Computed properties of BaSc2La (P4/mmm)

BaSc2La was built from BaCa2La (P4/mmm) by replacing Ca by Sc.

Method
Structure relaxed by PBEsol in our DFT code.

Computing times, on virtual CPUs of a shared AMD EPYC server
Method | k-points | One run
PBEsol (our DFT code) | 9×9×4 | 14 s on 1 CPU
HSE06 (our DFT code) | 7×7×3 | 25 s on 2 CPUs
One run is the wall time to compute the 4-atom cell from scratch, at fixed geometry with those k-points, plus any analysis of its bands, orbitals and charges, which differs between methods.

The plasma energy is the unscreened one, from the bands' slopes on the Fermi surface, which was sampled on a fine grid of its own, and not on the k-mesh. It is not the plasmon's energy, which is shifted by transitions between bands. Among metals that have been measured, Drude fits to optical data mostly come within 10% of such values for simple and noble metals. They are up to about 40% lower for transition metals and their compounds, and lower still for strongly correlated ones. The mean over directions is a root mean square, and can be far from the value in any one direction: here the values in the basal plane and along c differ by a factor of up to 1.7. The product ρλ of resistivity and mean free path follows from the Fermi surface alone, which was sampled on a fine grid of its own, and not on the k-mesh. It assumes one mean free path λ for all electrons, and gives neither ρ nor λ by itself. The smaller it is, the less resistivity a thin film's or wire's surfaces add. As a guide to real films it is rough: among metals that have been measured, fits to resistivity against thickness match it for some, and are larger for most, at times tenfold. The mean over directions is a harmonic one, and can be far from the value in any one direction: here the values in the basal plane and along c differ by a factor of up to 2.6.

Structure
The crystal is tetragonal (P4/mmm). Its primitive cell in extended XYZ format, in Å:
4
Lattice="3.6321 0 0 0 3.6321 0 0 0 9.6719" pbc="T T T"
Sc 1.816 1.816 2.702
Sc 1.816 1.816 6.97
Ba 0 0 0
La 0 0 4.836

Properties
Property | PBEsol
Formation energy (eV/atom) | 0.234
Volume per atom (Å³) | 31.90
Drude plasma energy (mean over directions), in eV | 3.50
Resistivity times mean free path, ρλ (mean over directions), in 10⁻¹⁶ Ω m² | 13.5

It has no band gap in PBEsol. It has none in HSE06 either. Local-orbital BLYP in the program SIESTA has no result, as it relaxes the crystal to another structure. r2SCAN in our DFT code has no result, as it relaxes the crystal to another structure.

Stability
At 0 K, PBEsol finds an imaginary vibration in a supercell of 288 atoms, which may only come from too few k-points. In PBEsol it is unstable against its elements.